Relaxed structures: Y2HfSiO7

Films of Y2HfSiO7 with (010) faces were cut to different thicknesses. Each has the bulk's composition, and bare surfaces. Indices refer to the conventional cell of the ordered crystal (Cm). The in-plane lattice was held at the bulk's, and all atoms relaxed.

The (010) surface of Y2HfSiO7 (Cm), 4.6 Å film, relaxed in PBEsol (Quantum ESPRESSO):
11
Lattice="5.1774 0 0 -1.2848 6.658 0 0 0 16.62" pbc="T T F"
O 0.15 5.184 6.618
Y 0.043 0.114 6.695
O 3.554 1.497 6.942
O 1.395 0.668 8.31
Si 2.714 1.771 8.31
O 1.882 3.164 8.31
Hf 1.104 4.95 8.31
O 2.927 5.819 8.31
O 3.554 1.497 9.678
Y 0.043 0.114 9.925
O 0.15 5.184 10.002

The (010) surface of Y2HfSiO7 (Cm), 9.2 Å film, relaxed in PBEsol (Quantum ESPRESSO):
22
Lattice="5.1774 0 0 -1.2848 6.658 0 0 0 21.214" pbc="T T F"
O 0.103 5.301 6.528
Y 0.12 0.311 6.843
O 3.477 1.505 6.868
Hf 1.118 4.985 8.144
O 1.781 3.113 8.182
Si 2.704 1.769 8.268
O 2.891 5.884 8.293
O 1.557 0.543 8.493
O 3.726 1.762 9.571
O 0.061 4.873 9.82
Y 3.871 6.573 10.188
Y 4.513 3.244 11.026
O 0.703 1.544 11.394
O 3.084 5.092 11.643
O 0.915 3.872 12.721
O 3.534 2.555 12.921
Si 2.062 5.098 12.946
O 1.138 6.442 13.032
Hf 1.761 1.656 13.07
O 2.835 4.834 14.346
Y -0.522 3.64 14.371
O 0.746 1.972 14.686

The (010) surface of Y2HfSiO7 (Cm), 13.8 Å film, relaxed in PBEsol (Quantum ESPRESSO):
33
Lattice="5.1774 0 0 -1.2848 6.658 0 0 0 25.808" pbc="T T F"
O 0.082 5.347 6.517
Y 0.112 0.372 6.833
O 3.488 1.579 6.923
Hf 1.091 5.024 8.135
O 1.737 3.147 8.193
Si 2.68 1.818 8.31
O 2.87 5.917 8.261
O 1.539 0.574 8.487
O 3.676 1.811 9.635
O 0.06 4.919 9.832
Y 3.809 6.568 10.158
Y -0.6 3.285 11.082
O 0.756 1.546 11.276
O 3.046 5.004 11.555
Hf 1.839 1.613 12.904
O 3.559 2.55 12.904
O 0.997 3.764 12.904
Si 2.094 5.024 12.904
O 1.227 6.409 12.904
O 3.046 5.004 14.253
O 0.756 1.546 14.532
Y -0.6 3.285 14.726
Y 3.809 6.568 15.65
O 0.06 4.919 15.976
O 3.676 1.811 16.173
O 1.539 0.574 17.321
Si 2.68 1.818 17.498
O 2.87 5.917 17.547
O 1.737 3.147 17.615
Hf 1.091 5.024 17.673
O 3.488 1.579 18.885
Y 0.112 0.372 18.975
O 0.082 5.347 19.291
